Relaxed structures: MgZnAl4O8

One point defect at a time was put into MgZnAl4O8: O vacancy (next to 3 Al and 1 Mg); O interstitial; H interstitial. The perfect cell has 28 atoms. Its lattice was held, and the atoms relaxed.

A neutral O interstitial in MgZnAl4O8 (F-43m), 28-atom cell, relaxed in PBE (VASP):
29
Lattice="0 -4.0859 -4.0859 0 -4.0859 4.0859 -8.1717 0 0" pbc="T T T"
O -7.366 -3.228 -3.091
Al -1.035 -3.089 -3.033
O -6.988 -5.263 -1.127
Al -5.042 -5.074 -1.074
Al -3.005 -3.044 -1.064
O -1.103 -2.975 -1.129
Al -7.265 -7.176 -0.992
O -4.976 -3.162 -0.977
Al -1.01 -1.076 -1.029
O -3.11 -4.917 -0.94
O -7.302 -0.968 -0.894
O -5.568 -7.277 -0.352
Mg -8.122 -4.094 -0.003
Mg -3.956 -0.111 0.081
O -3.116 -3.152 0.811
O -4.934 -4.951 0.861
Al -5.062 -3.052 0.906
O -0.909 -0.954 0.905
Al -3.006 -5.085 0.991
Al -7.136 -1.05 1.037
O -2.912 -7.027 1.121
O -1.1 -5.224 1.12
O -5.219 -1.175 1.118
O -6.962 -3.015 1.206
Zn -6.126 -6.102 1.955
Zn -2.051 -2.066 2.049
O -4.538 -2.857 2.718
O -2.912 -5.235 2.916
O -0.936 -3.212 3.19

A neutral H interstitial in MgZnAl4O8 (F-43m), 28-atom cell, spin-polarized, relaxed in PBE (VASP):
29
Lattice="0 -4.0859 -4.0859 0 -4.0859 4.0859 -8.1717 0 0" pbc="T T T"
Mg -4.071 -4.06 -4.052
O -0.913 -4.978 -3.161
O -7.268 -3.177 -3.169
Al -7.156 -5.115 -3.047
Al -1.032 -3.05 -3.042
O -5.224 -5.218 -2.931
O -2.953 -2.938 -2.931
Zn -2.045 -6.127 -2.033
Zn -6.149 -2.052 -2.045
O -5.224 -7.025 -1.125
O -7.054 -5.222 -1.128
O -1.136 -2.949 -1.118
H -5.175 -1.082 -1.071
O -2.938 -1.123 -1.115
Al -7.156 -7.14 -1.021
Al -5.114 -5.122 -1.028
Al -3.059 -3.059 -1.013
Al -1.043 -1.019 -1.011
O -0.913 -7.255 -0.885
O -3.17 -4.989 -0.896
O -4.991 -3.224 -0.904
O -7.323 -0.899 -0.891
Mg -0.007 -4.088 0.006
O -4.991 -4.997 0.869
O -3.19 -3.179 0.915
Al -3.059 -5.107 1.035
Al -5.12 -3.064 1.03
O -1.136 -5.212 1.145
O -7.043 -2.956 1.138
